Relaxed structures: Y4InS2

In Y4InS2, one In atom in 4 was replaced by Ga, Ge or Sn. All runs used one cell of 28 atoms, in which the atoms and the lattice relaxed.

Y4InS2 (P21/m), relaxed in HSE06:
{"group": "P2_1/m", "cell": {"a": 3.948, "b": 13.501, "c": 6.855, "beta": 106.72}, "sites": [["In", "2e", 0.108, 0.75, 0.2162], ["S", "4f", 0.3661, 0.5579, 0.7322], ["Y", "2a", 0, 0, 0], ["Y", "2e", 0.426, 0.75, 0.8523], ["Y", "4f", 0.266, 0.1155, 0.5317]]}

Y4InS2 (P21/m), relaxed in HSE12s:
{"group": "P2_1/m", "cell": {"a": 3.95, "b": 13.508, "c": 6.858, "beta": 106.72}, "sites": [["In", "2e", 0.1079, 0.75, 0.216], ["S", "4f", 0.3661, 0.5578, 0.7323], ["Y", "2a", 0, 0, 0], ["Y", "2e", 0.4258, 0.75, 0.8518], ["Y", "4f", 0.2658, 0.1154, 0.5313]]}

Ga substituting for In in Y4InS2 (P21/m), 1 in 4, relaxed in r2SCAN:
28
Lattice="-1.9746 6.543 0 7.9008 0.0007 0 -3.9504 -0.0004 -13.4818" pbc="T T T"
Y 3.948 0.002 -13.469
Y -1.972 6.538 -13.473
S -3.95 4.794 -12.679
S 0 4.769 -12.672
Y -2.01 3.035 -11.873
Y 2.011 3.028 -11.873
In 0.001 1.383 -10.111
Ga 3.949 1.437 -10.111
Y -4.055 5.689 -10.111
Y 0.104 5.664 -10.111
Y -2.01 3.035 -8.349
Y 2.011 3.028 -8.349
S 0 4.769 -7.551
S 3.951 4.795 -7.544
Y 3.948 0.002 -6.753
Y -1.972 6.538 -6.749
S -1.974 1.755 -5.978
S 1.974 1.751 -5.97
Y 0.004 3.48 -5.193
Y 3.948 3.481 -5.192
Y 1.976 0.96 -3.367
Y 5.926 0.96 -3.374
In -1.975 5.122 -3.374
In 1.976 5.123 -3.367
Y -0.002 3.48 -1.549
Y 3.954 3.48 -1.548
S 1.977 1.756 -0.763
S 5.925 1.751 -0.771

Ga substituting for In in Y4InS2 (P21/m), 1 in 4, relaxed in PBEsol:
28
Lattice="-1.946 6.4626 0 7.7843 0.0001 0 -3.8921 -0.0001 -13.3354" pbc="T T T"
Y 3.889 0.002 -13.321
Y -1.942 6.458 -13.327
S -3.893 4.736 -12.529
S 0 4.709 -12.52
Y -1.979 2.998 -11.76
Y 1.979 2.988 -11.763
In 0.001 1.37 -10.002
Ga 3.89 1.424 -10.002
Y -3.994 5.618 -10.002
Y 0.1 5.597 -10.002
Y -1.979 2.998 -8.243
Y 1.979 2.988 -8.24
S 0 4.709 -7.483
S 3.892 4.736 -7.474
Y 3.889 0.002 -6.682
Y -1.942 6.458 -6.676
S -1.945 1.732 -5.904
S 1.946 1.728 -5.893
Y 0.003 3.438 -5.156
Y 3.891 3.441 -5.154
Y 1.947 0.948 -3.329
Y 5.839 0.948 -3.339
In -1.946 5.055 -3.336
In 1.946 5.055 -3.332
Y -0.001 3.441 -1.514
Y 3.895 3.439 -1.512
S 1.947 1.732 -0.764
S 5.838 1.728 -0.774

Ga substituting for In in Y4InS2 (P21/m), 1 in 4, relaxed in HSE06:
28
Lattice="-1.9678 6.5375 0 7.8742 0.0009 0 -3.9371 -0.0005 -13.4583" pbc="T T T"
Y -1.966 6.533 -13.45
Y 3.935 0.004 -13.445
S -3.937 4.79 -12.657
S 0.001 4.767 -12.65
Y -2 3.033 -11.862
Y 2.001 3.026 -11.858
In -0.003 1.38 -10.094
Ga 3.939 1.437 -10.094
Y 0.107 5.646 -10.094
Y -4.044 5.666 -10.094
Y -2 3.033 -8.326
Y 2.001 3.026 -8.329
S 0.001 4.767 -7.537
S 3.937 4.791 -7.531
Y 3.935 0.004 -6.742
Y -1.966 6.533 -6.737
S 1.968 1.749 -5.959
S -1.967 1.754 -5.966
Y 0.004 3.478 -5.191
Y 3.935 3.478 -5.19
Y 1.969 0.973 -3.361
Y 5.906 0.973 -3.368
In -1.968 5.116 -3.368
In 1.969 5.116 -3.361
Y -0.002 3.478 -1.539
Y 3.941 3.479 -1.538
S 5.905 1.75 -0.77
S 1.97 1.754 -0.763

Ge substituting for In in Y4InS2 (P21/m), 1 in 4, relaxed in r2SCAN:
28
Lattice="-1.9792 6.5244 0 7.9202 0.0011 0 -3.9601 -0.0005 -13.444" pbc="T T T"
Y -1.977 6.519 -13.429
S -3.96 4.78 -12.622
S 0.001 4.754 -12.626
Y -2.017 3.009 -11.824
Y 2.022 3.013 -11.82
In 0.007 1.364 -10.083
Ge 3.948 1.431 -10.083
Y -4.087 5.732 -10.083
Y 0.119 5.665 -10.083
Y -2.017 3.009 -8.342
Y 2.022 3.013 -8.346
S 0.001 4.754 -7.54
S 3.96 4.781 -7.544
Y -1.977 6.519 -6.737
Y 1.979 6.523 -6.718
S 1.978 1.747 -5.962
S -1.977 1.751 -5.967
Y 0.003 3.469 -5.186
Y 3.959 3.473 -5.19
Y 1.981 0.96 -3.357
Y 5.941 0.961 -3.365
In -1.979 5.103 -3.362
In 1.981 5.103 -3.36
Y -0.001 3.472 -1.532
Y 3.963 3.47 -1.536
S 5.939 1.747 -0.76
S 1.983 1.752 -0.755
Y 5.939 6.524 -0.004

Ge substituting for In in Y4InS2 (P21/m), 1 in 4, relaxed in PBEsol:
28
Lattice="-1.948 6.4513 0 7.7922 0.0001 0 -3.8961 0 -13.2973" pbc="T T T"
Y 3.893 0.005 -13.273
Y -1.944 6.445 -13.28
S -3.896 4.725 -12.476
S 0 4.699 -12.478
Y -1.981 2.982 -11.713
Y 1.984 2.981 -11.711
In 0.006 1.347 -9.973
Ge 3.885 1.418 -9.973
Y 0.119 5.598 -9.973
Y -4.023 5.651 -9.973
Y -1.981 2.982 -8.233
Y 1.984 2.981 -8.235
S 0 4.699 -7.468
S 3.896 4.725 -7.47
Y 3.893 0.005 -6.673
Y -1.944 6.445 -6.666
S -1.948 1.73 -5.893
S 1.948 1.726 -5.885
Y 0.003 3.431 -5.146
Y 3.895 3.436 -5.148
Y 1.949 0.95 -3.32
Y 5.845 0.95 -3.329
In -1.948 5.043 -3.327
In 1.948 5.043 -3.322
Y -0.002 3.436 -1.501
Y 3.899 3.431 -1.503
S 1.948 1.73 -0.755
S 5.844 1.726 -0.763

Ge substituting for In in Y4InS2 (P21/m), 1 in 4, relaxed in HSE06:
28
Lattice="-1.9705 6.5212 0 7.8864 0.0013 0 -3.9432 -0.0006 -13.418" pbc="T T T"
Y 3.941 0.004 -13.414
Y -1.968 6.517 -13.399
S -3.943 4.776 -12.598
S 0.002 4.753 -12.601
Y -2.005 3.008 -11.812
Y 2.011 3.014 -11.804
In 0.004 1.354 -10.063
Ge 3.933 1.431 -10.063
Y 0.129 5.647 -10.063
Y -4.081 5.709 -10.063
Y -2.005 3.008 -8.315
Y 2.011 3.014 -8.323
S 0.002 4.753 -7.526
S 3.944 4.778 -7.529
Y 3.941 0.004 -6.713
Y -1.968 6.517 -6.727
S -1.968 1.75 -5.954
S 1.97 1.746 -5.949
Y 0.004 3.468 -5.185
Y 3.942 3.471 -5.189
Y 1.972 0.974 -3.35
Y 5.916 0.975 -3.359
In -1.971 5.098 -3.356
In 1.972 5.098 -3.353
Y -0.001 3.471 -1.52
Y 3.947 3.469 -1.524
S 5.913 1.747 -0.76
S 1.975 1.751 -0.755

Sn substituting for In in Y4InS2 (P21/m), 1 in 4, relaxed in r2SCAN:
28
Lattice="-1.9787 6.5798 0 7.9164 0.0005 0 -3.9582 -0.0002 -13.4963" pbc="T T T"
Y -3.956 0.004 -13.49
S -3.96 4.816 -12.703
S 0.002 4.822 -12.712
Y -1.973 3.079 -11.927
Y 1.974 3.081 -11.922
In 0 1.404 -10.122
Sn 3.955 1.409 -10.122
Y -3.967 5.639 -10.122
Y 0.006 5.619 -10.122
Y -1.973 3.079 -8.318
Y 1.974 3.081 -8.323
S 0.002 4.822 -7.532
S 3.957 4.816 -7.542
Y 3.96 0.005 -6.755
Y -1.98 6.577 -6.742
S -1.98 1.763 -5.97
S 1.98 1.763 -5.971
Y 0.001 3.498 -5.187
Y 3.958 3.501 -5.192
Y 1.98 0.961 -3.374
Y 5.938 0.962 -3.375
In -1.978 5.158 -3.375
In 1.98 5.159 -3.373
Y 0 3.5 -1.556
Y 3.959 3.498 -1.561
S 1.978 1.763 -0.778
S 5.939 1.763 -0.777
Y 1.978 6.577 -0.006

Sn substituting for In in Y4InS2 (P21/m), 1 in 4, relaxed in PBEsol:
28
Lattice="-1.9489 6.4985 0 7.7956 0 0 -3.8978 0 -13.3505" pbc="T T T"
Y 3.899 0.009 -13.327
S -3.899 4.757 -12.556
S 0.001 4.763 -12.566
Y -1.944 3.042 -11.817
Y 1.944 3.043 -11.813
In 0 1.396 -10.013
Sn 3.894 1.397 -10.013
Y 0.002 5.549 -10.013
Y -3.902 5.565 -10.013
Y -1.944 3.042 -8.209
Y 1.944 3.043 -8.213
S 0.001 4.763 -7.46
S 3.896 4.757 -7.469
Y 3.899 0.009 -6.699
Y -1.95 6.495 -6.675
S -1.95 1.739 -5.894
S 1.95 1.738 -5.895
Y 3.897 3.458 -5.151
Y 0.001 3.455 -5.147
Y 1.95 0.947 -3.337
Y 5.847 0.947 -3.338
In -1.948 5.089 -3.34
In 1.949 5.089 -3.336
Y -0.001 3.458 -1.524
Y 3.899 3.455 -1.528
S 1.948 1.739 -0.781
S 5.848 1.738 -0.78
Y 1.948 6.495 0

Sn substituting for In in Y4InS2 (P21/m), 1 in 4, relaxed in HSE06:
28
Lattice="-1.971 6.5744 0 7.8862 0.0007 0 -3.9431 -0.0004 -13.4653" pbc="T T T"
Y -3.941 0.007 -13.454
S -3.944 4.812 -12.673
S 0.002 4.819 -12.683
Y -1.965 3.076 -11.905
Y 1.967 3.078 -11.898
In -0.002 1.396 -10.099
Sn 3.941 1.409 -10.099
Y -3.962 5.621 -10.099
Y 0.016 5.603 -10.099
Y -1.965 3.076 -8.293
Y 1.967 3.078 -8.3
S 0.002 4.819 -7.516
S 3.942 4.812 -7.525
Y 3.945 0.008 -6.744
Y -1.973 6.573 -6.728
S -1.972 1.762 -5.956
S 1.973 1.761 -5.957
Y 0.001 3.495 -5.183
Y 3.943 3.497 -5.188
Y 1.972 0.974 -3.366
Y 5.915 0.974 -3.367
In -1.971 5.152 -3.368
In 1.972 5.152 -3.364
Y 0 3.497 -1.545
Y 3.944 3.495 -1.55
S 1.971 1.762 -0.777
S 5.916 1.762 -0.775
Y 1.97 6.573 -0.005

Sn substituting for In in Y4InS2 (P21/m), 1 in 4, relaxed in HSE12s:
28
Lattice="-1.9722 6.5762 0 7.8909 0.0007 0 -3.9455 -0.0003 -13.4723" pbc="T T T"
Y -3.944 0.007 -13.462
S -3.947 4.813 -12.681
S 0.002 4.82 -12.69
Y -1.967 3.079 -11.911
Y 1.969 3.081 -11.905
In -0.001 1.397 -10.104
Sn 3.943 1.408 -10.104
Y -3.963 5.621 -10.104
Y 0.015 5.601 -10.104
Y -1.967 3.079 -8.297
Y 1.969 3.081 -8.303
S 0.002 4.82 -7.518
S 3.944 4.814 -7.527
Y 3.947 0.007 -6.747
Y -1.974 6.574 -6.731
S -1.973 1.762 -5.961
S 1.974 1.762 -5.962
Y 0.001 3.494 -5.187
Y 3.945 3.496 -5.191
Y 1.973 0.977 -3.367
Y 5.919 0.978 -3.369
In -1.972 5.155 -3.37
In 1.974 5.155 -3.366
Y 0 3.496 -1.545
Y 3.947 3.494 -1.55
S 1.972 1.762 -0.775
S 5.919 1.762 -0.774
Y 1.972 6.574 -0.005
